Computed properties of Co2RhPt (P3m1)

Co2RhPt was modelled from Ru2RhPt (P3m1; itself made from Ru by substitution) by replacing Ru by Co.

How was it computed?
We optimised the atoms and lattice with plane-wave PBEsol in GPAW, keeping the symmetry. For comparison we relaxed it with the machine-learned potential MACE-MPA-0.

Computing times, on virtual CPUs of a shared server
Method | k-points | One run
PBEsol (GPAW) | 16×16×2 | 5.2 min on 8 CPUs
MACE-MPA-0 | n/a | under 1 s on 1 CPU
One run is the wall time to compute the 8-atom cell from scratch, at fixed geometry with those k-points, plus any analysis of its bands, orbitals and charges, which differs between methods.

The density of states is a broadened average over interpolated bands, and can be 20% or more from the value at the Fermi level itself. The spins were started parallel, and another order may lie lower.

Where are the atoms?
The crystal is trigonal (P3m1). Its primitive cell in JSON:
{"lattice_angstrom": [[2.2898, 1.322, 0.0], [-2.2898, 1.322, 0.0], [0.0, 0.0, 16.8343]], "species": ["Co", "Co", "Co", "Co", "Rh", "Rh", "Pt", "Pt"], "fractional": [[0.6667, 0.3333, 0.2048], [0.3333, 0.6667, 0.3169], [0.6667, 0.3333, 0.4303], [0.6667, 0.3333, 0.6752], [0.3333, 0.6667, 0.5533], [0.6667, 0.3333, 0.9397], [0.3333, 0.6667, 0.0784], [0.3333, 0.6667, 0.8013]]}

What does the calculation predict?
Property | PBEsol | MACE-MPA-0
Formation energy (eV/atom) | 0.066 | 0.041
Spin moment per atom (μB) | 1.06 | n/a
Volume per atom (Å³) | 12.74 | 13.30
Bulk modulus (GPa) | n/a | 223
Density of states at E_F (states/eV per atom) | 1.12 | n/a

It has no band gap in PBEsol, and the states at the Fermi level are mainly Co d and Rh d.

What is known of its stability?
At 0 K, MACE-MPA-0 finds no imaginary vibration at the zone centre. In PBEsol it is unstable against its elements.